Relaxed structures: VCu2

In VCu2, every Cu atom was replaced by Zn or Ag. Each began in the structure of VCu2, and the atoms and the lattice relaxed within its symmetry.

VCu2 (P6/mmm), relaxed in LDA (GPAW):
{"group": "P6/mmm", "cell": {"a": 4.092, "c": 2.368}, "sites": [["Cu", "2d", "1/3", "2/3", 0.5], ["V", "1a", 0, 0, 0]]}

VZn2 (P6/mmm), not the ground state, relaxed in PBEsol (our DFT code) (doubtful):
{"group": "P6/mmm", "cell": {"a": 4.125, "c": 2.735}, "sites": [["V", "1a", 0, 0, 0], ["Zn", "2d", "1/3", "2/3", 0.5]]}

VZn2 (P6/mmm), not the ground state, relaxed in LDA (GPAW) (doubtful):
{"group": "P6/mmm", "cell": {"a": 4.07, "c": 2.709}, "sites": [["V", "1a", 0, 0, 0], ["Zn", "2d", "1/3", "2/3", 0.5]]}

VAg2 (P6/mmm), not the ground state, unstable to distortion according to a learned potential, relaxed in PBEsol (our DFT code) (doubtful):
{"group": "P6/mmm", "cell": {"a": 4.548, "c": 2.603}, "sites": [["Ag", "2d", "1/3", "2/3", 0.5], ["V", "1a", 0, 0, 0]]}

VAg2 (P6/mmm), not the ground state, unstable to distortion according to a learned potential, relaxed in LDA (GPAW) (doubtful):
{"group": "P6/mmm", "cell": {"a": 4.497, "c": 2.576}, "sites": [["Ag", "2d", "1/3", "2/3", 0.5], ["V", "1a", 0, 0, 0]]}

VZn2 (P6/mmm), held on the lattice of VCu2, spin-polarized, relaxed in r2SCAN (our DFT code):
{"group": "P6/mmm", "cell": {"a": 4.15, "c": 2.4}, "sites": [["V", "1a", 0, 0, 0], ["Zn", "2d", "1/3", "2/3", 0.5]]}

VZn2 (P6/mmm), held on the lattice of VCu2, spin-polarized, relaxed in PBEsol (our DFT code):
{"group": "P6/mmm", "cell": {"a": 4.128, "c": 2.393}, "sites": [["V", "1a", 0, 0, 0], ["Zn", "2d", "1/3", "2/3", 0.5]]}

VZn2 (P6/mmm), held on the lattice of VCu2, spin-polarized, relaxed in LDA (GPAW):
{"group": "P6/mmm", "cell": {"a": 4.092, "c": 2.368}, "sites": [["V", "1a", 0, 0, 0], ["Zn", "2d", "1/3", "2/3", 0.5]]}
